Relaxed structures: HgIn2S4

In HgIn2S4, a fraction x of the Hg atoms was replaced by Mg. Every composition used one cell of 14 atoms with 2 of these sites, and the atoms and the lattice relaxed.

HgIn2S4 (Fd-3m), relaxed in PBEsol:
{"group": "Fd-3m", "origin": 2, "cell": {"a": 10.874}, "sites": [["Hg", "8b", 0.125, 0.125, 0.625], ["In", "16c", 0, 0, 0], ["S", "32e", 0.0098, 0.0098, 0.2402]]}
